Relaxed structures: Ga2Al2PSb3

In Ga2Al2PSb3, every P atom was replaced by N or As. Each began in the structure of Ga2Al2PSb3, and the atoms and the lattice relaxed within its symmetry.

Ga2Al2PSb3 (Cm), relaxed in r2SCAN (our DFT code):
{"group": "Cm", "cell": {"a": 14.014, "b": 4.224, "c": 7.336, "beta": 100.04}, "sites": [["Al", "2a", 0.2419, 0, 0.725], ["Al", "2a", 0.4959, 0.5, 0.9989], ["Ga", "2a", 0.0151, 0.5, 0.5027], ["Ga", "2a", 0.2469, 0.5, 0.2732], ["P", "2a", 0.188, 0.5, 0.5639], ["Sb", "2a", 0.188, 0, 0.0642], ["Sb", "2a", 0.4346, 0, 0.8007], ["Sb", "2a", 0.4395, 0.5, 0.3214]]}

Ga2Al2PSb3 (Cm), relaxed in LDA (CP2K):
{"group": "Cm", "cell": {"a": 13.851, "b": 4.178, "c": 7.247, "beta": 100.07}, "sites": [["Al", "2a", 0.2421, 0, 0.7255], ["Al", "2a", 0.4958, 0.5, 0.999], ["Ga", "2a", 0.015, 0.5, 0.5023], ["Ga", "2a", 0.2469, 0.5, 0.2728], ["P", "2a", 0.1882, 0.5, 0.5641], ["Sb", "2a", 0.1879, 0, 0.0642], ["Sb", "2a", 0.4348, 0, 0.8008], ["Sb", "2a", 0.4394, 0.5, 0.3213]]}

Ga2Al2NSb3 (Cm), relaxed in PBEsol (our DFT code):
{"group": "Cm", "cell": {"a": 13.325, "b": 3.957, "c": 7.128, "beta": 100.57}, "sites": [["Al", "2a", 0.2266, 0, 0.6727], ["Al", "2a", 0.4903, 0.5, 0.0027], ["Ga", "2a", 0.0409, 0.5, 0.5169], ["Ga", "2a", 0.2397, 0.5, 0.314], ["N", "2a", 0.1913, 0.5, 0.5664], ["Sb", "2a", 0.1912, 0, 0.0623], ["Sb", "2a", 0.4286, 0, 0.7806], ["Sb", "2a", 0.4414, 0.5, 0.3343]]}

Ga2Al2NSb3 (Cm), relaxed in HSE06 (our DFT code):
{"group": "Cm", "cell": {"a": 13.366, "b": 4.004, "c": 7.102, "beta": 100.84}, "sites": [["Al", "2a", 0.2288, 0, 0.6793], ["Al", "2a", 0.4886, 0.5, 0.0003], ["Ga", "2a", 0.0407, 0.5, 0.5134], ["Ga", "2a", 0.2403, 0.5, 0.3129], ["N", "2a", 0.1909, 0.5, 0.5652], ["Sb", "2a", 0.1886, 0, 0.0639], ["Sb", "2a", 0.4298, 0, 0.7813], ["Sb", "2a", 0.4423, 0.5, 0.3338]]}

Ga2Al2NSb3 (Cm), relaxed in LDA (CP2K):
{"group": "Cm", "cell": {"a": 13.225, "b": 3.94, "c": 7.061, "beta": 100.6}, "sites": [["Al", "2a", 0.2275, 0, 0.6748], ["Al", "2a", 0.49, 0.5, 0.002], ["Ga", "2a", 0.04, 0.5, 0.5162], ["Ga", "2a", 0.2402, 0.5, 0.3123], ["N", "2a", 0.1913, 0.5, 0.5662], ["Sb", "2a", 0.1902, 0, 0.0625], ["Sb", "2a", 0.4291, 0, 0.7824], ["Sb", "2a", 0.4418, 0.5, 0.3335]]}

Ga2Al2AsSb3 (Cm), relaxed in r2SCAN (our DFT code):
{"group": "Cm", "cell": {"a": 14.151, "b": 4.266, "c": 7.399, "beta": 100.05}, "sites": [["Al", "2a", 0.2443, 0, 0.7326], ["Al", "2a", 0.4974, 0.5, 0.9993], ["As", "2a", 0.1878, 0.5, 0.5636], ["Ga", "2a", 0.01, 0.5, 0.5017], ["Ga", "2a", 0.2481, 0.5, 0.2657], ["Sb", "2a", 0.188, 0, 0.064], ["Sb", "2a", 0.4356, 0, 0.8044], ["Sb", "2a", 0.4389, 0.5, 0.3188]]}

Ga2Al2AsSb3 (Cm), relaxed in PBEsol (our DFT code):
{"group": "Cm", "cell": {"a": 14.108, "b": 4.254, "c": 7.378, "beta": 100.06}, "sites": [["Al", "2a", 0.2443, 0, 0.7329], ["Al", "2a", 0.4973, 0.5, 0.9993], ["As", "2a", 0.1878, 0.5, 0.5636], ["Ga", "2a", 0.0101, 0.5, 0.5013], ["Ga", "2a", 0.248, 0.5, 0.2659], ["Sb", "2a", 0.1882, 0, 0.0643], ["Sb", "2a", 0.4356, 0, 0.8038], ["Sb", "2a", 0.4387, 0.5, 0.3189]]}

Ga2Al2AsSb3 (Cm), relaxed in HSE06 (our DFT code):
{"group": "Cm", "cell": {"a": 14.155, "b": 4.267, "c": 7.399, "beta": 100.06}, "sites": [["Al", "2a", 0.2445, 0, 0.7333], ["Al", "2a", 0.4973, 0.5, 0.9993], ["As", "2a", 0.188, 0.5, 0.5638], ["Ga", "2a", 0.01, 0.5, 0.5018], ["Ga", "2a", 0.248, 0.5, 0.2651], ["Sb", "2a", 0.1877, 0, 0.0634], ["Sb", "2a", 0.4356, 0, 0.8049], ["Sb", "2a", 0.4389, 0.5, 0.3184]]}

Ga2Al2AsSb3 (Cm), relaxed in LDA (CP2K):
{"group": "Cm", "cell": {"a": 13.989, "b": 4.22, "c": 7.313, "beta": 100.07}, "sites": [["Al", "2a", 0.2446, 0, 0.7333], ["Al", "2a", 0.4974, 0.5, 0.9995], ["As", "2a", 0.1879, 0.5, 0.5636], ["Ga", "2a", 0.0097, 0.5, 0.5015], ["Ga", "2a", 0.2481, 0.5, 0.2649], ["Sb", "2a", 0.1879, 0, 0.0638], ["Sb", "2a", 0.4357, 0, 0.8048], ["Sb", "2a", 0.4387, 0.5, 0.3186]]}

Ga2Al2AsSb3 (Cm), held on the lattice of Ga2Al2PSb3, relaxed in r2SCAN (our DFT code):
{"group": "Cm", "cell": {"a": 14.013, "b": 4.226, "c": 7.334, "beta": 100.06}, "sites": [["Al", "2a", 0.2441, 0, 0.7326], ["Al", "2a", 0.4973, 0.5, 0.9992], ["As", "2a", 0.1879, 0.5, 0.564], ["Ga", "2a", 0.0102, 0.5, 0.5015], ["Ga", "2a", 0.248, 0.5, 0.2661], ["Sb", "2a", 0.1882, 0, 0.064], ["Sb", "2a", 0.4355, 0, 0.8039], ["Sb", "2a", 0.4388, 0.5, 0.3187]]}

Ga2Al2AsSb3 (Cm), held on the lattice of Ga2Al2PSb3, relaxed in PBEsol (our DFT code):
{"group": "Cm", "cell": {"a": 13.963, "b": 4.213, "c": 7.309, "beta": 100.08}, "sites": [["Al", "2a", 0.2441, 0, 0.7329], ["Al", "2a", 0.4972, 0.5, 0.9992], ["As", "2a", 0.188, 0.5, 0.5641], ["Ga", "2a", 0.0103, 0.5, 0.501], ["Ga", "2a", 0.2479, 0.5, 0.2663], ["Sb", "2a", 0.1884, 0, 0.0644], ["Sb", "2a", 0.4355, 0, 0.8032], ["Sb", "2a", 0.4386, 0.5, 0.3188]]}

Ga2Al2AsSb3 (Cm), held on the lattice of Ga2Al2PSb3, relaxed in HSE06 (our DFT code):
{"group": "Cm", "cell": {"a": 14.016, "b": 4.225, "c": 7.332, "beta": 100.07}, "sites": [["Al", "2a", 0.2443, 0, 0.7332], ["Al", "2a", 0.4973, 0.5, 0.9993], ["As", "2a", 0.1882, 0.5, 0.5642], ["Ga", "2a", 0.0102, 0.5, 0.5018], ["Ga", "2a", 0.248, 0.5, 0.2654], ["Sb", "2a", 0.1879, 0, 0.0634], ["Sb", "2a", 0.4354, 0, 0.8044], ["Sb", "2a", 0.4388, 0.5, 0.3184]]}

Ga2Al2AsSb3 (Cm), held on the lattice of Ga2Al2PSb3, relaxed in LDA (CP2K):
{"group": "Cm", "cell": {"a": 13.849, "b": 4.18, "c": 7.245, "beta": 100.1}, "sites": [["Al", "2a", 0.2444, 0, 0.7333], ["Al", "2a", 0.4973, 0.5, 0.9994], ["As", "2a", 0.1881, 0.5, 0.5641], ["Ga", "2a", 0.0099, 0.5, 0.5013], ["Ga", "2a", 0.248, 0.5, 0.2653], ["Sb", "2a", 0.1881, 0, 0.0638], ["Sb", "2a", 0.4356, 0, 0.8044], ["Sb", "2a", 0.4387, 0.5, 0.3185]]}
